Relaxed structures: TiCo6Ge6

Biaxial strain was applied to TiCo6Ge6 in the (11-20) plane. Positive strain is tensile. Indices refer to the conventional cell of the ordered crystal (P6/mmm). The atoms and the rest of the lattice relaxed, so that the only stress is the imposed one.

TiCo6Ge6 (P6/mmm), -2% biaxial strain in the (11-20) plane, relaxed in PBEsol (GPAW):
{"group": "Cmmm", "cell": {"a": 5.036, "b": 8.423, "c": 7.488}, "sites": [["Co", "4l", 0, 0.5, 0.249], ["Co", "8m", 0.25, 0.25, 0.2486], ["Ge", "4i", 0, 0.3329, 0], ["Ge", "4j", 0, 0.3326, 0.5], ["Ge", "4k", 0, 0, 0.3342], ["Ti", "2a", 0, 0, 0]]}

TiCo6Ge6 (P6/mmm), -1% biaxial strain in the (11-20) plane, relaxed in PBEsol (GPAW):
{"group": "Cmmm", "cell": {"a": 4.998, "b": 8.509, "c": 7.564}, "sites": [["Co", "4l", 0, 0.5, 0.2489], ["Co", "8m", 0.25, 0.25, 0.2487], ["Ge", "4i", 0, 0.3331, 0], ["Ge", "4j", 0, 0.333, 0.5], ["Ge", "4k", 0, 0, 0.334], ["Ti", "2a", 0, 0, 0]]}

TiCo6Ge6 (P6/mmm), +1% biaxial strain in the (11-20) plane, relaxed in PBEsol (GPAW):
{"group": "Cmmm", "cell": {"a": 4.929, "b": 8.681, "c": 7.717}, "sites": [["Co", "4l", 0, 0.5, 0.2485], ["Co", "8m", 0.25, 0.25, 0.2488], ["Ge", "4i", 0, 0.3335, 0], ["Ge", "4j", 0, 0.3336, 0.5], ["Ge", "4k", 0, 0, 0.3333], ["Ti", "2a", 0, 0, 0]]}

TiCo6Ge6 (P6/mmm), +2% biaxial strain in the (11-20) plane, relaxed in PBEsol (GPAW):
{"group": "Cmmm", "cell": {"a": 4.898, "b": 8.767, "c": 7.793}, "sites": [["Co", "4l", 0, 0.5, 0.2484], ["Co", "8m", 0.25, 0.25, 0.2489], ["Ge", "4i", 0, 0.3336, 0], ["Ge", "4j", 0, 0.3337, 0.5], ["Ge", "4k", 0, 0, 0.3329], ["Ti", "2a", 0, 0, 0]]}

TiCo6Ge6 (P6/mmm), +2% biaxial strain in the (11-20) plane, other dimensions held, relaxed in PBEsol (GPAW):
{"group": "Cmmm", "cell": {"a": 4.962, "b": 8.767, "c": 7.793}, "sites": [["Co", "4l", 0, 0.5, 0.2487], ["Co", "8m", 0.25, 0.25, 0.2488], ["Ge", "4i", 0, 0.3336, 0], ["Ge", "4j", 0, 0.3335, 0.5], ["Ge", "4k", 0, 0, 0.3328], ["Ti", "2a", 0, 0, 0]]}
